Relaxed structures: TaFePtPd

Biaxial strain was applied to TaFePtPd in the (001) plane. Positive strain is tensile. The atoms and the rest of the lattice relaxed, so that the only stress is the imposed one.

TaFePtPd (I-4m2), spin-polarized, relaxed in MS1 (VASP):
{"group": "I-4m2", "cell": {"a": 3.835, "c": 7.877}, "sites": [["Fe", "2d", 0, 0.5, 0.75], ["Pd", "2b", 0, 0, 0.5], ["Pt", "2c", 0, 0.5, 0.25], ["Ta", "2a", 0, 0, 0]]}

TaFePtPd (I-4m2), spin-polarized, relaxed in HSE06 (our DFT code):
{"group": "I-4m2", "cell": {"a": 3.868, "c": 7.994}, "sites": [["Fe", "2d", 0, 0.5, 0.75], ["Pd", "2b", 0, 0, 0.5], ["Pt", "2c", 0, 0.5, 0.25], ["Ta", "2a", 0, 0, 0]]}

TaFePtPd (I-4m2), spin-polarized, relaxed in HSEsol (our DFT code):
{"group": "I-4m2", "cell": {"a": 3.832, "c": 7.93}, "sites": [["Fe", "2d", 0, 0.5, 0.75], ["Pd", "2b", 0, 0, 0.5], ["Pt", "2c", 0, 0.5, 0.25], ["Ta", "2a", 0, 0, 0]]}

TaFePtPd (I-4m2), -2% biaxial strain in the (001) plane, spin-polarized, relaxed in r2SCAN (our DFT code):
{"group": "I-4m2", "cell": {"a": 3.779, "c": 8.124}, "sites": [["Fe", "2d", 0, 0.5, 0.75], ["Pd", "2b", 0, 0, 0.5], ["Pt", "2c", 0, 0.5, 0.25], ["Ta", "2a", 0, 0, 0]]}

TaFePtPd (I-4m2), -2% biaxial strain in the (001) plane, spin-polarized, relaxed in PBEsol (our DFT code):
{"group": "I-4m2", "cell": {"a": 3.774, "c": 7.93}, "sites": [["Fe", "2d", 0, 0.5, 0.75], ["Pd", "2b", 0, 0, 0.5], ["Pt", "2c", 0, 0.5, 0.25], ["Ta", "2a", 0, 0, 0]]}

TaFePtPd (I-4m2), -2% biaxial strain in the (001) plane, spin-polarized, relaxed in MS1 (VASP):
{"group": "I-4m2", "cell": {"a": 3.757, "c": 8.04}, "sites": [["Fe", "2d", 0, 0.5, 0.75], ["Pd", "2b", 0, 0, 0.5], ["Pt", "2c", 0, 0.5, 0.25], ["Ta", "2a", 0, 0, 0]]}

TaFePtPd (I-4m2), -2% biaxial strain in the (001) plane, spin-polarized, relaxed in HSEsol (our DFT code):
{"group": "I-4m2", "cell": {"a": 3.755, "c": 8.09}, "sites": [["Fe", "2d", 0, 0.5, 0.75], ["Pd", "2b", 0, 0, 0.5], ["Pt", "2c", 0, 0.5, 0.25], ["Ta", "2a", 0, 0, 0]]}

TaFePtPd (I-4m2), -1% biaxial strain in the (001) plane, spin-polarized, relaxed in r2SCAN (our DFT code):
{"group": "I-4m2", "cell": {"a": 3.818, "c": 8.041}, "sites": [["Fe", "2d", 0, 0.5, 0.75], ["Pd", "2b", 0, 0, 0.5], ["Pt", "2c", 0, 0.5, 0.25], ["Ta", "2a", 0, 0, 0]]}

TaFePtPd (I-4m2), -1% biaxial strain in the (001) plane, spin-polarized, relaxed in PBEsol (our DFT code):
{"group": "I-4m2", "cell": {"a": 3.813, "c": 7.835}, "sites": [["Fe", "2d", 0, 0.5, 0.75], ["Pd", "2b", 0, 0, 0.5], ["Pt", "2c", 0, 0.5, 0.25], ["Ta", "2a", 0, 0, 0]]}

TaFePtPd (I-4m2), -1% biaxial strain in the (001) plane, spin-polarized, relaxed in MS1 (VASP):
{"group": "I-4m2", "cell": {"a": 3.796, "c": 7.96}, "sites": [["Fe", "2d", 0, 0.5, 0.75], ["Pd", "2b", 0, 0, 0.5], ["Pt", "2c", 0, 0.5, 0.25], ["Ta", "2a", 0, 0, 0]]}

TaFePtPd (I-4m2), -1% biaxial strain in the (001) plane, spin-polarized, relaxed in HSEsol (our DFT code):
{"group": "I-4m2", "cell": {"a": 3.794, "c": 8.01}, "sites": [["Fe", "2d", 0, 0.5, 0.75], ["Pd", "2b", 0, 0, 0.5], ["Pt", "2c", 0, 0.5, 0.25], ["Ta", "2a", 0, 0, 0]]}

TaFePtPd (I-4m2), +1% biaxial strain in the (001) plane, spin-polarized, relaxed in r2SCAN (our DFT code):
{"group": "I-4m2", "cell": {"a": 3.895, "c": 7.871}, "sites": [["Fe", "2d", 0, 0.5, 0.75], ["Pd", "2b", 0, 0, 0.5], ["Pt", "2c", 0, 0.5, 0.25], ["Ta", "2a", 0, 0, 0]]}

TaFePtPd (I-4m2), +1% biaxial strain in the (001) plane, spin-polarized, relaxed in PBEsol (our DFT code):
{"group": "I-4m2", "cell": {"a": 3.89, "c": 7.641}, "sites": [["Fe", "2d", 0, 0.5, 0.75], ["Pd", "2b", 0, 0, 0.5], ["Pt", "2c", 0, 0.5, 0.25], ["Ta", "2a", 0, 0, 0]]}

TaFePtPd (I-4m2), +1% biaxial strain in the (001) plane, spin-polarized, relaxed in MS1 (VASP):
{"group": "I-4m2", "cell": {"a": 3.872, "c": 7.797}, "sites": [["Fe", "2d", 0, 0.5, 0.75], ["Pd", "2b", 0, 0, 0.5], ["Pt", "2c", 0, 0.5, 0.25], ["Ta", "2a", 0, 0, 0]]}

TaFePtPd (I-4m2), +1% biaxial strain in the (001) plane, spin-polarized, relaxed in HSEsol (our DFT code):
{"group": "I-4m2", "cell": {"a": 3.87, "c": 7.846}, "sites": [["Fe", "2d", 0, 0.5, 0.75], ["Pd", "2b", 0, 0, 0.5], ["Pt", "2c", 0, 0.5, 0.25], ["Ta", "2a", 0, 0, 0]]}

TaFePtPd (I-4m2), +2% biaxial strain in the (001) plane, spin-polarized, relaxed in r2SCAN (our DFT code):
{"group": "I-4m2", "cell": {"a": 3.934, "c": 7.78}, "sites": [["Fe", "2d", 0, 0.5, 0.75], ["Pd", "2b", 0, 0, 0.5], ["Pt", "2c", 0, 0.5, 0.25], ["Ta", "2a", 0, 0, 0]]}

TaFePtPd (I-4m2), +2% biaxial strain in the (001) plane, spin-polarized, relaxed in PBEsol (our DFT code):
{"group": "I-4m2", "cell": {"a": 3.928, "c": 7.543}, "sites": [["Fe", "2d", 0, 0.5, 0.75], ["Pd", "2b", 0, 0, 0.5], ["Pt", "2c", 0, 0.5, 0.25], ["Ta", "2a", 0, 0, 0]]}

TaFePtPd (I-4m2), +2% biaxial strain in the (001) plane, spin-polarized, relaxed in LDA (VASP):
{"group": "I-4m2", "cell": {"a": 3.91, "c": 7.437}, "sites": [["Fe", "2d", 0, 0.5, 0.75], ["Pd", "2b", 0, 0, 0.5], ["Pt", "2c", 0, 0.5, 0.25], ["Ta", "2a", 0, 0, 0]]}

TaFePtPd (I-4m2), +2% biaxial strain in the (001) plane, spin-polarized, relaxed in MS1 (VASP):
{"group": "I-4m2", "cell": {"a": 3.911, "c": 7.71}, "sites": [["Fe", "2d", 0, 0.5, 0.75], ["Pd", "2b", 0, 0, 0.5], ["Pt", "2c", 0, 0.5, 0.25], ["Ta", "2a", 0, 0, 0]]}

TaFePtPd (I-4m2), +2% biaxial strain in the (001) plane, spin-polarized, relaxed in HSE06 (our DFT code):
{"group": "I-4m2", "cell": {"a": 3.946, "c": 7.818}, "sites": [["Fe", "2d", 0, 0.5, 0.75], ["Pd", "2b", 0, 0, 0.5], ["Pt", "2c", 0, 0.5, 0.25], ["Ta", "2a", 0, 0, 0]]}

TaFePtPd (I-4m2), +2% biaxial strain in the (001) plane, spin-polarized, relaxed in HSEsol (our DFT code):
{"group": "I-4m2", "cell": {"a": 3.909, "c": 7.757}, "sites": [["Fe", "2d", 0, 0.5, 0.75], ["Pd", "2b", 0, 0, 0.5], ["Pt", "2c", 0, 0.5, 0.25], ["Ta", "2a", 0, 0, 0]]}

TaFePtPd (I-4m2), +2% biaxial strain in the (001) plane, other dimensions held, spin-polarized, relaxed in r2SCAN (our DFT code):
{"group": "I-4m2", "cell": {"a": 3.934, "c": 7.957}, "sites": [["Fe", "2d", 0, 0.5, 0.75], ["Pd", "2b", 0, 0, 0.5], ["Pt", "2c", 0, 0.5, 0.25], ["Ta", "2a", 0, 0, 0]]}

TaFePtPd (I-4m2), +2% biaxial strain in the (001) plane, other dimensions held, spin-polarized, relaxed in PBEsol (our DFT code):
{"group": "I-4m2", "cell": {"a": 3.928, "c": 7.737}, "sites": [["Fe", "2d", 0, 0.5, 0.75], ["Pd", "2b", 0, 0, 0.5], ["Pt", "2c", 0, 0.5, 0.25], ["Ta", "2a", 0, 0, 0]]}

TaFePtPd (I-4m2), +2% biaxial strain in the (001) plane, other dimensions held, spin-polarized, relaxed in MS1 (VASP):
{"group": "I-4m2", "cell": {"a": 3.911, "c": 7.881}, "sites": [["Fe", "2d", 0, 0.5, 0.75], ["Pd", "2b", 0, 0, 0.5], ["Pt", "2c", 0, 0.5, 0.25], ["Ta", "2a", 0, 0, 0]]}

TaFePtPd (I-4m2), +2% biaxial strain in the (001) plane, other dimensions held, spin-polarized, relaxed in HSEsol (our DFT code):
{"group": "I-4m2", "cell": {"a": 3.909, "c": 7.93}, "sites": [["Fe", "2d", 0, 0.5, 0.75], ["Pd", "2b", 0, 0, 0.5], ["Pt", "2c", 0, 0.5, 0.25], ["Ta", "2a", 0, 0, 0]]}
